Relaxed structures: Na3CrCl6

In Na3CrCl6, every Cl atom was replaced by F, Br or I. Each began in the structure of Na3CrCl6, and the atoms and the lattice relaxed within its symmetry.

Na3CrF6 (P-31c), spin-polarized, relaxed in PBEsol:
{"group": "P-31c", "cell": {"a": 5.599, "c": 10.031}, "sites": [["Cr", "2c", "1/3", "2/3", 0.25], ["F", "12i", 0.0614, 0.389, 0.1375], ["Na", "2a", 0, 0, 0.25], ["Na", "4f", "1/3", "2/3", 0.5495]]}

Na3CrBr6 (P-31c), spin-polarized, relaxed in PBEsol:
{"group": "P-31c", "cell": {"a": 7.209, "c": 12.565}, "sites": [["Br", "12i", 0.0588, 0.379, 0.1335], ["Cr", "2c", "1/3", "2/3", 0.25], ["Na", "2a", 0, 0, 0.25], ["Na", "4f", "1/3", "2/3", 0.5426]]}

Na3CrI6 (P-31c), spin-polarized, relaxed in PBEsol:
{"group": "P-31c", "cell": {"a": 7.784, "c": 13.504}, "sites": [["Cr", "2c", "1/3", "2/3", 0.25], ["I", "12i", 0.0574, 0.3749, 0.1319], ["Na", "2a", 0, 0, 0.25], ["Na", "4f", "1/3", "2/3", 0.5421]]}

Na3CrBr6 (P-31c), held on the lattice of Na3CrCl6, spin-polarized, relaxed in r2SCAN:
{"group": "P-31c", "cell": {"a": 6.798, "c": 12.042}, "sites": [["Br", "12i", 0.0457, 0.3611, 0.1286], ["Cr", "2c", "1/3", "2/3", 0.25], ["Na", "2a", 0, 0, 0.25], ["Na", "4f", "1/3", "2/3", 0.5384]]}

Na3CrBr6 (P-31c), held on the lattice of Na3CrCl6, spin-polarized, relaxed in PBEsol:
{"group": "P-31c", "cell": {"a": 6.804, "c": 11.927}, "sites": [["Br", "12i", 0.0524, 0.3639, 0.1277], ["Cr", "2c", "1/3", "2/3", 0.25], ["Na", "2a", 0, 0, 0.25], ["Na", "4f", "1/3", "2/3", 0.5446]]}
